Monoclinic SnCdGe2As4 from first principles

This crystal was built from SnZnGe2N4 (Cm; itself made from SnGeN2 by substitution) by replacing Zn by Cd, then replacing N by As.

Method
PBEsol: plane-wave DFT (VASP), gave the structure
PET-OMat-S: machine-learned potential, relaxed for itself

Computing times, on virtual CPUs of a shared server
Method | k-points | One run
PBEsol (VASP) | 7×7×7 | 3.9 min on 4 CPUs
PET-OMat-S | n/a | under 1 s on 1 CPU
One run is the wall time to compute the 8-atom cell from scratch, at fixed geometry with those k-points, plus any analysis of its bands, orbitals and charges, which differs between methods.

An atom moved by 1.2 Å as the cell relaxed, so its bonds may not be those that it was built with. The cell's proportions changed by 38% as it relaxed. The density of states is a broadened average over interpolated bands, and can be 20% or more from the value at the Fermi level itself.

Structure
The crystal is monoclinic (Cm). Its primitive cell in extended XYZ format, in Å:
8
Lattice="6.0254 -2.8707 0.1186 6.0254 2.8707 0.1186 -3.5262 0 5.5747" pbc="T T T"
As 7.336 0 0.38
As 3.519 0 1.692
As 7.03 -1.32 3.468
As 7.03 1.32 3.468
Cd 9.875 0 1.701
Ge 4.948 0 3.763
Ge 1.426 0 5.248
Sn 0.722 0 0.859

Properties
Property | Method and value
Formation energy (eV/atom) | PBEsol gives 0.176, PET-OMat-S gives 0.146
Volume per atom (Å³) | PBEsol gives 24.41, PET-OMat-S gives 26.70
Bulk modulus (GPa) | PET-OMat-S gives 26
Density of states at E_F (states/eV per atom) | PBEsol gives 0.33

It has no band gap in PBEsol.

Stability
At 0 K, PET-OMat-S finds it unstable, with imaginary vibration in a supercell of 64 atoms (down to 53i cm⁻¹). In PBEsol it is unstable against its elements.